Relaxed structures: GeO2

In GeO2, one Ge atom in 8 was replaced by Al, Ga or Bi. All runs used one cell of 24 atoms, in which the atoms and the lattice relaxed.

Al substituting for Ge in GeO2 (P42/mnm), 1 in 8, relaxed in r2SCAN (VASP):
{"group": "Immm", "cell": {"a": 6.221, "b": 6.257, "c": 11.488}, "sites": [["Al", "2d", 0, 0.5, 0], ["Ge", "2b", 0, 0.5, 0.5], ["Ge", "4i", 0, 0, 0.1227], ["Ge", "4i", 0, 0, 0.3741], ["Ge", "4j", 0, 0.5, 0.2472], ["O", "4g", 0, 0.1958, 0], ["O", "4h", 0, 0.1947, 0.5], ["O", "8l", 0, 0.1947, 0.2486], ["O", "8m", 0.1936, 0.5, 0.3748], ["O", "8m", 0.1965, 0.5, 0.125]]}

Ga substituting for Ge in GeO2 (P42/mnm), 1 in 8, relaxed in r2SCAN (VASP):
{"group": "Immm", "cell": {"a": 6.25, "b": 6.294, "c": 11.555}, "sites": [["Ga", "2d", 0, 0.5, 0], ["Ge", "2b", 0, 0.5, 0.5], ["Ge", "4i", 0, 0, 0.1231], ["Ge", "4i", 0, 0, 0.3735], ["Ge", "4j", 0, 0.5, 0.2491], ["O", "4g", 0, 0.1908, 0], ["O", "4h", 0, 0.1935, 0.5], ["O", "8l", 0, 0.1946, 0.2481], ["O", "8m", 0.193, 0.5, 0.3753], ["O", "8m", 0.1998, 0.5, 0.13]]}

Bi substituting for Ge in GeO2 (P42/mnm), 1 in 8, spin-polarized, relaxed in r2SCAN (VASP):
{"group": "Immm", "cell": {"a": 6.344, "b": 6.44, "c": 11.839}, "sites": [["Bi", "2d", 0, 0.5, 0], ["Ge", "2b", 0, 0.5, 0.5], ["Ge", "4i", 0, 0, 0.1279], ["Ge", "4i", 0, 0, 0.3707], ["Ge", "4j", 0, 0.5, 0.2574], ["O", "4g", 0, 0.1741, 0], ["O", "4h", 0, 0.1884, 0.5], ["O", "8l", 0, 0.1947, 0.2473], ["O", "8m", 0.1917, 0.5, 0.378], ["O", "8m", 0.2066, 0.5, 0.1437]]}
